Relaxed structures: CoRuGeSi

Films of CoRuGeSi with (110) faces were cut to different thicknesses. Each has the bulk's composition, and bare surfaces. Indices refer to the conventional cell of the ordered crystal (P4mm). The in-plane lattice was held at the bulk's, and all atoms relaxed.

The (110) surface of CoRuGeSi (P4mm), 4.4 Å film, relaxed in PBEsol (GPAW):
8
Lattice="4.4113 0 0 0 5.2341 0 0 0 15.203" pbc="T T F"
Ge 0.001 4.491 6.225
Si 2.208 0.781 6.508
Co 0.003 1.725 6.691
Ru 2.206 3.472 6.686
Co 2.201 1.725 8.512
Ru 4.409 3.472 8.517
Si 4.407 0.781 8.695
Ge 2.203 4.491 8.978

The (110) surface of CoRuGeSi (P4mm), 6.6 Å film, spin-polarized, relaxed in PBEsol (GPAW):
12
Lattice="4.4113 0 0 0 5.2341 0 0 0 17.406" pbc="T T F"
Ge 0 4.452 6.282
Si 2.207 0.858 6.509
Ru 2.206 3.407 6.636
Co 0.001 1.716 6.699
Si 4.41 0.773 8.703
Co 2.205 1.683 8.703
Ru 4.41 3.522 8.703
Ge 2.205 4.56 8.703
Co 4.408 1.716 10.707
Ru 2.203 3.407 10.77
Si 2.202 0.858 10.897
Ge 4.409 4.452 11.124

The (110) surface of CoRuGeSi (P4mm), 8.8 Å film, relaxed in PBEsol (GPAW):
16
Lattice="4.4113 0 0 0 5.2341 0 0 0 19.609" pbc="T T F"
Ge 0 4.443 6.296
Si 2.206 0.823 6.44
Ru 2.205 3.406 6.613
Co 0 1.676 6.729
Co 2.204 1.67 8.557
Ru 4.41 3.487 8.687
Ge 2.204 4.545 8.698
Si 4.41 0.886 8.818
Si 2.204 0.886 10.791
Ru 2.204 3.487 10.922
Ge 4.41 4.545 10.911
Co 4.41 1.67 11.052
Co 2.203 1.676 12.88
Ru 4.409 3.406 12.996
Si 4.409 0.823 13.169
Ge 2.203 4.443 13.313
